Relaxed structures: IrIn6Si2O8

Biaxial strain was applied to IrIn6Si2O8 in the (001) plane. Positive strain is tensile. Indices refer to the conventional cell of the ordered crystal (Fm-3m). The atoms and the rest of the lattice relaxed, so that the only stress is the imposed one.

IrIn6Si2O8 (Fm-3m), -1.2% biaxial strain in the (001) plane, relaxed in PBE (Quantum ESPRESSO):
{"group": "I4/mmm", "cell": {"a": 7.087, "c": 10.304}, "sites": [["In", "4e", 0, 0, 0.2473], ["In", "8h", 0.2471, 0.2471, 0.5], ["Ir", "2a", 0, 0, 0], ["O", "16n", 0, 0.3067, 0.3441], ["Si", "4d", 0, 0.5, 0.25]]}

IrIn6Si2O8 (Fm-3m), -2.4% biaxial strain in the (001) plane, relaxed in PBE (Quantum ESPRESSO):
{"group": "I4/mmm", "cell": {"a": 7.001, "c": 10.461}, "sites": [["In", "4e", 0, 0, 0.244], ["In", "8h", 0.2449, 0.2449, 0.5], ["Ir", "2a", 0, 0, 0], ["O", "16n", 0, 0.3047, 0.3425], ["Si", "4d", 0, 0.5, 0.25]]}

IrIn6Si2O8 (Fm-3m), -3.6% biaxial strain in the (001) plane, relaxed in PBE (Quantum ESPRESSO):
{"group": "I4/mmm", "cell": {"a": 6.915, "c": 10.619}, "sites": [["In", "4e", 0, 0, 0.241], ["In", "8h", 0.2426, 0.2426, 0.5], ["Ir", "2a", 0, 0, 0], ["O", "16n", 0, 0.3028, 0.3411], ["Si", "4d", 0, 0.5, 0.25]]}

IrIn6Si2O8 (Fm-3m), -3.6% biaxial strain in the (001) plane, other dimensions held, relaxed in PBE (Quantum ESPRESSO):
{"group": "I4/mmm", "cell": {"a": 6.915, "c": 10.145}, "sites": [["In", "4e", 0, 0, 0.2469], ["In", "8h", 0.2452, 0.2452, 0.5], ["Ir", "2a", 0, 0, 0], ["O", "16n", 0, 0.3038, 0.3447], ["Si", "4d", 0, 0.5, 0.25]]}
